Relaxed structures: CrPd6In

In CrPd6In, one In atom in 4 was replaced by Mg, Al or Ga. All runs used one cell of 32 atoms, in which the atoms and the lattice relaxed.

CrPd6In (Pmmm), spin-polarized, relaxed in PBEsol:
{"group": "Pmmm", "cell": {"a": 3.903, "b": 3.91, "c": 7.805}, "sites": [["Cr", "1a", 0, 0, 0], ["In", "1c", 0, 0, 0.5], ["Pd", "1f", 0.5, 0.5, 0], ["Pd", "1h", 0.5, 0.5, 0.5], ["Pd", "2r", 0, 0.5, 0.2387], ["Pd", "2s", 0.5, 0, 0.2385]]}

Mg substituting for In in CrPd6In (Pmmm), 1 in 4, spin-polarized, relaxed in PBEsol:
{"group": "Cmmm", "cell": {"a": 7.802, "b": 15.579, "c": 7.789}, "sites": [["Cr", "4i", 0, 0.2507, 0], ["Cr", "4j", 0, 0.2502, 0.5], ["In", "2a", 0, 0, 0], ["In", "2c", 0, 0.5, 0.5], ["In", "2d", 0, 0, 0.5], ["Mg", "2b", 0, 0.5, 0], ["Pd", "8m", 0.25, 0.25, 0.2494], ["Pd", "8n", 0, 0.1306, 0.2496], ["Pd", "8n", 0, 0.3696, 0.2487], ["Pd", "8o", 0.2485, 0.5, 0.2486], ["Pd", "8p", 0.2488, 0.3699, 0], ["Pd", "8q", 0.2498, 0.3694, 0.5]]}

Al substituting for In in CrPd6In (Pmmm), 1 in 4, spin-polarized, relaxed in PBEsol:
{"group": "Cmmm", "cell": {"a": 7.788, "b": 15.569, "c": 7.772}, "sites": [["Al", "2b", 0, 0.5, 0], ["Cr", "4i", 0, 0.2492, 0], ["Cr", "4j", 0, 0.2501, 0.5], ["In", "2a", 0, 0, 0], ["In", "2c", 0, 0.5, 0.5], ["In", "2d", 0, 0, 0.5], ["Pd", "8m", 0.25, 0.25, 0.2506], ["Pd", "8n", 0, 0.1297, 0.2495], ["Pd", "8n", 0, 0.3704, 0.246], ["Pd", "8o", 0.2429, 0.5, 0.2425], ["Pd", "8p", 0.2467, 0.3702, 0], ["Pd", "8q", 0.249, 0.3707, 0.5]]}

Ga substituting for In in CrPd6In (Pmmm), 1 in 4, spin-polarized, relaxed in PBEsol:
{"group": "Cmmm", "cell": {"a": 7.787, "b": 15.586, "c": 7.771}, "sites": [["Cr", "4i", 0, 0.2487, 0], ["Cr", "4j", 0, 0.2504, 0.5], ["Ga", "2b", 0, 0.5, 0], ["In", "2a", 0, 0, 0], ["In", "2c", 0, 0.5, 0.5], ["In", "2d", 0, 0, 0.5], ["Pd", "8m", 0.25, 0.25, 0.2514], ["Pd", "8n", 0, 0.1297, 0.2497], ["Pd", "8n", 0, 0.37, 0.2466], ["Pd", "8o", 0.2432, 0.5, 0.2425], ["Pd", "8p", 0.2473, 0.3695, 0], ["Pd", "8q", 0.2491, 0.3709, 0.5]]}
